Cd7Cu (Cmmm)

This crystal was modelled from Ag7Cu (Cmmm) by replacing Ag by Cd.

Method
Structure relaxed by PBEsol in our DFT code. Relaxed separately: the hybrid HSE06 (our DFT code), the machine-learned potential PET-MAD-S 1.6 and r2SCAN (our DFT code).

Computing times, on virtual CPUs of a shared AMD EPYC server
Method | k-points | One run
PBEsol (our DFT code) | 6×6×14 | 65 s on 1 CPU
r2SCAN (our DFT code) | 6×6×14 | 71 s on 1 CPU
r2SCAN-L (VASP) | 6×6×14 | not given
HISS (our DFT code) | 5×5×11 | 64 s on 8 CPUs
HSE06 (our DFT code) | 5×5×11 | 60 s on 8 CPUs
PET-MAD-S 1.6 | n/a | under 1 s on 1 CPU
One run is the wall time to compute the 8-atom cell from scratch, at fixed geometry with those k-points, plus any analysis of its bands, orbitals and charges, which differs between methods.

The cell's proportions changed by 29% as it relaxed. PBEsol: This metal's shear constants change too much with the k-mesh or smearing to give. HSE06 tends to make a metal's bands too wide and its moments too large, so a GGA is often nearer to measurement. The density of states is a broadened average over interpolated bands, and can be 20% or more from the value at the Fermi level itself.

Structure
The crystal is orthorhombic (Cmmm). Its primitive cell in fractional coordinates:
a, b, c = 8.113, 8.113, 2.886 Å; α, β, γ = 90°, 90°, 123.46°
Cu 0 0 0
Cd 0.5 0.5 0
Cd 0.7238 0.2762 0
Cd 0.2762 0.7238 0
Cd 0.0921 0.3263 0.5
Cd 0.9079 0.6737 0.5
Cd 0.3263 0.0921 0.5
Cd 0.6737 0.9079 0.5

Stability
At 0 K, PET-MAD-S 1.6 finds almost no stiffness against one strain. In PBEsol it is unstable against its elements.

Properties
Formation energy (eV/atom): PBEsol gives 0.033, HSE06 gives 0.006, PET-MAD-S 1.6 gives 0.024, r2SCAN gives 0.036
Volume per atom (Å³): PBEsol gives 19.81, HSE06 gives 21.17, PET-MAD-S 1.6 gives 20.27, r2SCAN gives 20.55
Density of states at E_F (states/eV per atom): PBEsol gives 0.29, HSE06 gives 0.27, r2SCAN gives 0.28
Highest phonon at Γ (cm⁻¹): PBEsol gives 161, PET-MAD-S 1.6 gives 163, r2SCAN gives 154

It has no band gap in PBEsol, and the states at the Fermi level are mainly Cd p and Cd s. It has none in HISS or HSE06 either.